Crystal record: In6Al2As5PSb2 (Imm2)

In6Al2As5PSb2 was modelled from Ga3AlP3Sb (Amm2; itself made from GaP by substitution) by replacing Ga by In, then replacing 83.3% of the P by As in an ordered pattern.

Method
The geometry is from r2SCAN (VASP, 450 eV cutoff) under symmetry constraints. Single-point runs followed with the hybrid HSE06 (VASP). Values from PBE (GPAW) follow a separate relaxation.

Computing times, on virtual CPUs of a shared server
Method | k-points | One run
r2SCAN (VASP) | 4×4×4 | not given
PBE (GPAW) | 4×4×4 | 4.4 min on 8 CPUs
HSE06 (VASP) | 2×2×2 | not given
One run is the wall time to compute the 16-atom cell from scratch, at fixed geometry with those k-points, plus any analysis of its bands, orbitals and charges, which differs between methods.

The formation energy's elemental references include orthorhombic P.

Structure
data_In6Al2As5PSb2
_symmetry_space_group_name_H-M 'Imm2'
_symmetry_Int_Tables_number 44
_cell_length_a 8.598
_cell_length_b 8.633
_cell_length_c 12.192
_cell_angle_alpha 90
_cell_angle_beta 90
_cell_angle_gamma 90
loop_
_atom_site_label
_atom_site_fract_x
_atom_site_fract_y
_atom_site_fract_z
Al1 0 0.2498 0.99
As1 0.2592 0.2496 0.3798
As2 0 0 0.6243
P1 0.5 0 0.1248
In1 0.242 0 0.7547
In2 0.2619 0 0.2521
In3 0 0.2543 0.503
Sb1 0 0 0.116
Sb2 0 0.5 0.1159

Properties
Property | Method and value
Band gap (eV) | r2SCAN gives 0.33, HSE06 gives 0.67, PBE gives 0.00
Formation energy (eV/atom) | r2SCAN gives −0.373, PBE gives −0.247
Volume per atom (Å³) | r2SCAN gives 28.28, PBE gives 29.07
Harmonic-mean electron mass (m_e) | r2SCAN gives 0.036

In r2SCAN the gap is direct in this ordered cell; the valence edge is mainly As p and Sb p; the conduction edge is mainly In s and As s. The tight-binding model GFN1-xTB has no result, as it failed a test of convergence.

Stability
At 0 K, the machine-learned potential PET-MAD-S 1.6 finds no imaginary vibration at the zone centre.